Relaxed structures: CoNi3GeSi3

In CoNi3GeSi3, every Co atom was replaced by V, Ru or Ir. Each began in the structure of CoNi3GeSi3, and the atoms and the lattice relaxed within its symmetry.

CoNi3GeSi3 (Pm), relaxed in PBE (Quantum ESPRESSO):
{"group": "Pm", "cell": {"a": 5.262, "b": 3.277, "c": 5.776, "beta": 90.12}, "sites": [["Co", "1b", 0.9962, 0.5, 0.1882], ["Ge", "1b", 0.8185, 0.5, 0.576], ["Ni", "1a", 0.0131, 0, 0.8159], ["Ni", "1a", 0.4953, 0, 0.6948], ["Ni", "1b", 0.4888, 0.5, 0.3038], ["Si", "1a", 0.1807, 0, 0.4144], ["Si", "1a", 0.6924, 0, 0.0798], ["Si", "1b", 0.315, 0.5, 0.927]]}

CoNi3GeSi3 (Pm), relaxed in LDA (VASP):
{"group": "Pm", "cell": {"a": 5.158, "b": 3.239, "c": 5.646, "beta": 90.09}, "sites": [["Co", "1b", 0.9949, 0.5, 0.1881], ["Ge", "1b", 0.8174, 0.5, 0.5781], ["Ni", "1a", 0.0133, 0, 0.8153], ["Ni", "1a", 0.4976, 0, 0.6938], ["Ni", "1b", 0.4883, 0.5, 0.3049], ["Si", "1a", 0.1816, 0, 0.4131], ["Si", "1a", 0.693, 0, 0.0822], ["Si", "1b", 0.314, 0.5, 0.9244]]}

VNi3GeSi3 (Pm), relaxed in LDA (VASP):
{"group": "Pm", "cell": {"a": 5.589, "b": 2.87, "c": 6.1, "beta": 90.54}, "sites": [["Ge", "1b", 0.8134, 0.5, 0.4351], ["Ni", "1a", 0.0125, 0, 0.1813], ["Ni", "1a", 0.497, 0, 0.3049], ["Ni", "1b", 0.4944, 0.5, 0.6975], ["Si", "1a", 0.1968, 0, 0.5505], ["Si", "1a", 0.6777, 0, 0.9531], ["Si", "1b", 0.3145, 0.5, 0.0666], ["V", "1b", 0.9938, 0.5, 0.8111]]}

RuNi3GeSi3 (Pm), relaxed in PBE (Quantum ESPRESSO):
{"group": "Pm", "cell": {"a": 5.482, "b": 3.109, "c": 6.088, "beta": 90.12}, "sites": [["Ge", "1b", 0.8122, 0.5, 0.4291], ["Ni", "1a", 0.0113, 0, 0.1935], ["Ni", "1a", 0.4949, 0, 0.2998], ["Ni", "1b", 0.492, 0.5, 0.6969], ["Ru", "1b", 0.9983, 0.5, 0.8125], ["Si", "1a", 0.1911, 0, 0.559], ["Si", "1a", 0.6838, 0, 0.9391], ["Si", "1b", 0.3164, 0.5, 0.0702]]}

RuNi3GeSi3 (Pm), relaxed in LDA (VASP):
{"group": "Pm", "cell": {"a": 5.395, "b": 3.061, "c": 5.966, "beta": 90.2}, "sites": [["Ge", "1b", 0.8113, 0.5, 0.4275], ["Ni", "1a", 0.0108, 0, 0.1933], ["Ni", "1a", 0.4977, 0, 0.3013], ["Ni", "1b", 0.492, 0.5, 0.6952], ["Ru", "1b", 0.9975, 0.5, 0.8125], ["Si", "1a", 0.193, 0, 0.5583], ["Si", "1a", 0.6823, 0, 0.9383], ["Si", "1b", 0.3153, 0.5, 0.0736]]}

IrNi3GeSi3 (Pm), relaxed in PBE (Quantum ESPRESSO):
{"group": "Pm", "cell": {"a": 5.282, "b": 3.41, "c": 5.885, "beta": 90.11}, "sites": [["Ge", "1b", 0.812, 0.5, 0.5886], ["Ir", "1b", 0.9975, 0.5, 0.187], ["Ni", "1a", 0.0116, 0, 0.8087], ["Ni", "1a", 0.4979, 0, 0.6993], ["Ni", "1b", 0.4915, 0.5, 0.3019], ["Si", "1a", 0.1878, 0, 0.4266], ["Si", "1a", 0.6806, 0, 0.0748], ["Si", "1b", 0.321, 0.5, 0.9131]]}

IrNi3GeSi3 (Pm), relaxed in LDA (VASP):
{"group": "Pm", "cell": {"a": 5.184, "b": 3.37, "c": 5.769, "beta": 90.03}, "sites": [["Ge", "1b", 0.811, 0.5, 0.5909], ["Ir", "1b", 0.9962, 0.5, 0.1868], ["Ni", "1a", 0.0116, 0, 0.8087], ["Ni", "1a", 0.5012, 0, 0.6985], ["Ni", "1b", 0.491, 0.5, 0.3031], ["Si", "1a", 0.1905, 0, 0.4274], ["Si", "1a", 0.6783, 0, 0.0761], ["Si", "1b", 0.3203, 0.5, 0.9084]]}
